Relaxed structures: NbMo6

Films of NbMo6 were cut with (0001) or (10-11) faces. Each has the bulk's composition, and bare surfaces. Indices refer to the conventional cell of the ordered crystal (R-3m). On the cubic axes of the simpler crystal in which Nb and Mo aren't told apart, (0001) is of the type {111} and (10-11) is of the type {433}. The in-plane lattice was held at the bulk's, and all atoms relaxed.

The (10-11) surface of NbMo6 (R-3m), 7.6 Å film, relaxed in r2SCAN (VASP):
14
Lattice="4.4869 0 0 -2.2434 6.5396 0 0 0 20.0136" pbc="T T F"
Mo 0 2.335 6.75
Mo 2.243 6.115 7.189
Mo 2.243 3.458 7.641
Nb 2.243 0.763 8.065
Mo 0 4.587 8.599
Mo 0 1.947 9.18
Mo 2.243 5.778 9.701
Mo 2.243 3.069 10.313
Mo 2.243 0.361 10.833
Mo 0 4.26 11.415
Nb 0 1.544 11.948
Mo 2.243 5.389 12.372
Mo 2.243 2.732 12.825
Mo 0 6.512 13.264

The (10-11) surface of NbMo6 (R-3m), 7.6 Å film, relaxed in PBEsol (Quantum ESPRESSO):
14
Lattice="4.4479 0 0 -2.224 6.4842 0 0 0 20.0136" pbc="T T F"
Mo 0 2.302 6.777
Mo 2.224 6.067 7.212
Mo 2.224 3.43 7.656
Nb 2.224 0.755 8.079
Mo 0 4.549 8.608
Mo 0 1.928 9.193
Mo 2.224 5.725 9.709
Mo 2.224 3.047 10.305
Mo 2.224 0.36 10.821
Mo 0 4.224 11.406
Nb 0 1.533 11.935
Mo 2.224 5.342 12.358
Mo 2.224 2.706 12.802
Mo 0 6.47 13.236
